Relaxed structures: HfMoSi2C4

Biaxial strain was applied to HfMoSi2C4 in the (0001) plane. Positive strain is tensile. Indices refer to the conventional cell of the ordered crystal (P3m1). The atoms and the rest of the lattice relaxed, so that the only stress is the imposed one.

HfMoSi2C4 (P3m1), -1% biaxial strain in the (0001) plane, relaxed in r2SCAN:
{"group": "P3m1", "cell": {"a": 3.192, "c": 11.024}, "sites": [["C", "1a", 0, 0, 0.73], ["C", "1b", "1/3", "2/3", 0.5041], ["C", "1b", "1/3", "2/3", 0.993], ["C", "1c", "2/3", "1/3", 0.2814], ["Hf", "1b", "1/3", "2/3", 0.1955], ["Mo", "1a", 0, 0, 0.9221], ["Si", "1b", "1/3", "2/3", 0.677], ["Si", "1c", "2/3", "1/3", 0.4488]]}

HfMoSi2C4 (P3m1), -1% biaxial strain in the (0001) plane, relaxed in PBE:
{"group": "P3m1", "cell": {"a": 3.203, "c": 11.081}, "sites": [["C", "1a", 0, 0, 0.7305], ["C", "1b", "1/3", "2/3", 0.5045], ["C", "1b", "1/3", "2/3", 0.9925], ["C", "1c", "2/3", "1/3", 0.2817], ["Hf", "1b", "1/3", "2/3", 0.1948], ["Mo", "1a", 0, 0, 0.9217], ["Si", "1b", "1/3", "2/3", 0.6774], ["Si", "1c", "2/3", "1/3", 0.4491]]}

HfMoSi2C4 (P3m1), -2% biaxial strain in the (0001) plane, relaxed in r2SCAN:
{"group": "P3m1", "cell": {"a": 3.159, "c": 11.086}, "sites": [["C", "1a", 0, 0, 0.7297], ["C", "1b", "1/3", "2/3", 0.5044], ["C", "1b", "1/3", "2/3", 0.9939], ["C", "1c", "2/3", "1/3", 0.2825], ["Hf", "1b", "1/3", "2/3", 0.1952], ["Mo", "1a", 0, 0, 0.9208], ["Si", "1b", "1/3", "2/3", 0.6764], ["Si", "1c", "2/3", "1/3", 0.4491]]}

HfMoSi2C4 (P3m1), -2% biaxial strain in the (0001) plane, relaxed in PBE:
{"group": "P3m1", "cell": {"a": 3.171, "c": 11.146}, "sites": [["C", "1a", 0, 0, 0.7302], ["C", "1b", "1/3", "2/3", 0.5047], ["C", "1b", "1/3", "2/3", 0.9934], ["C", "1c", "2/3", "1/3", 0.2828], ["Hf", "1b", "1/3", "2/3", 0.1945], ["Mo", "1a", 0, 0, 0.9203], ["Si", "1b", "1/3", "2/3", 0.6767], ["Si", "1c", "2/3", "1/3", 0.4494]]}

HfMoSi2C4 (P3m1), -3% biaxial strain in the (0001) plane, relaxed in r2SCAN:
{"group": "P3m1", "cell": {"a": 3.127, "c": 11.149}, "sites": [["C", "1a", 0, 0, 0.7294], ["C", "1b", "1/3", "2/3", 0.5047], ["C", "1b", "1/3", "2/3", 0.9947], ["C", "1c", "2/3", "1/3", 0.2836], ["Hf", "1b", "1/3", "2/3", 0.1949], ["Mo", "1a", 0, 0, 0.9195], ["Si", "1b", "1/3", "2/3", 0.6759], ["Si", "1c", "2/3", "1/3", 0.4494]]}

HfMoSi2C4 (P3m1), -3% biaxial strain in the (0001) plane, relaxed in PBE:
{"group": "P3m1", "cell": {"a": 3.139, "c": 11.211}, "sites": [["C", "1a", 0, 0, 0.7299], ["C", "1b", "1/3", "2/3", 0.505], ["C", "1b", "1/3", "2/3", 0.9942], ["C", "1c", "2/3", "1/3", 0.2839], ["Hf", "1b", "1/3", "2/3", 0.1942], ["Mo", "1a", 0, 0, 0.9189], ["Si", "1b", "1/3", "2/3", 0.6761], ["Si", "1c", "2/3", "1/3", 0.4497]]}

HfMoSi2C4 (P3m1), -3% biaxial strain in the (0001) plane, other dimensions held, relaxed in r2SCAN:
{"group": "P3m1", "cell": {"a": 3.127, "c": 10.965}, "sites": [["C", "1a", 0, 0, 0.7291], ["C", "1b", "1/3", "2/3", 0.5045], ["C", "1b", "1/3", "2/3", 0.9944], ["C", "1c", "2/3", "1/3", 0.2829], ["Hf", "1b", "1/3", "2/3", 0.1948], ["Mo", "1a", 0, 0, 0.9202], ["Si", "1b", "1/3", "2/3", 0.6765], ["Si", "1c", "2/3", "1/3", 0.4495]]}

HfMoSi2C4 (P3m1), -3% biaxial strain in the (0001) plane, other dimensions held, relaxed in PBE:
{"group": "P3m1", "cell": {"a": 3.139, "c": 11.018}, "sites": [["C", "1a", 0, 0, 0.7296], ["C", "1b", "1/3", "2/3", 0.5048], ["C", "1b", "1/3", "2/3", 0.994], ["C", "1c", "2/3", "1/3", 0.2832], ["Hf", "1b", "1/3", "2/3", 0.1941], ["Mo", "1a", 0, 0, 0.9197], ["Si", "1b", "1/3", "2/3", 0.6768], ["Si", "1c", "2/3", "1/3", 0.4499]]}
